La2CrFeO6 (R-3)

The starting structure is that of LaCrO3 (R-3c), with half of the Cr replaced by Fe in one ordered arrangement.

Structure relaxed by PBEsol in the program VASP. Also run on that structure: the hybrid HSE06 (VASP). Relaxed separately: the machine-learned potential MACE-MPA-0+D3(BJ).

Computing times, on virtual CPUs of a shared server
Method | k-points | One run
PBEsol (VASP) | 6×6×6 | 3.4 min on 4 CPUs
r2SCAN (VASP) | 6×6×6 | 8 min on 4 CPUs
HSE06 (VASP) | 3×3×3 | 16 min on 8 CPUs
MACE-MPA-0+D3(BJ) | n/a | under 1 s on 1 CPU
One run is the wall time to compute the 10-atom cell from scratch, at fixed geometry with those k-points, plus any analysis of its bands, orbitals and charges, which differs between methods.

The HSE06 k-mesh misses a band edge, which was reached by a step of 0.42 eV along the PBEsol bands. Bulk La2CrFeO6 was computed with one antiparallel order, which can lower its symmetry. At its relaxed geometry under PBEsol, the parallel order ends about 355 meV per magnetic atom higher, and no other order was tried.

The crystal is trigonal (R-3). Its primitive cell in JSON:
{"lattice_angstrom": [[1.5931, 2.7594, 4.395], [-3.1863, 0.0, 4.395], [1.5931, -2.7594, 4.395]], "species": ["O", "O", "O", "O", "O", "O", "Cr", "Fe", "La", "La"], "fractional": [[0.1883, 0.7431, 0.3215], [0.7431, 0.3215, 0.1883], [0.3215, 0.1883, 0.7431], [0.8117, 0.2569, 0.6785], [0.6785, 0.8117, 0.2569], [0.2569, 0.6785, 0.8117], [0.5, 0.5, 0.5], [0.0, 0.0, 0.0], [0.7496, 0.7496, 0.7496], [0.2504, 0.2504, 0.2504]]}

Property | PBEsol | HSE06 | MACE-MPA-0+D3(BJ)
Band gap (eV) | 0.34 | 2.64 | n/a
Formation energy (eV/atom) | −2.699 | n/a | n/a
Spin moment per atom (μB) | 0.20 | 0.20 | n/a
Volume per atom (Å³) | 11.59 | n/a | 12.18

In PBEsol the valence edge is mainly Cr d; the conduction edge is mainly Fe d.

At 0 K, MACE-MPA-0+D3(BJ) finds a vibration that is very soft or unstable.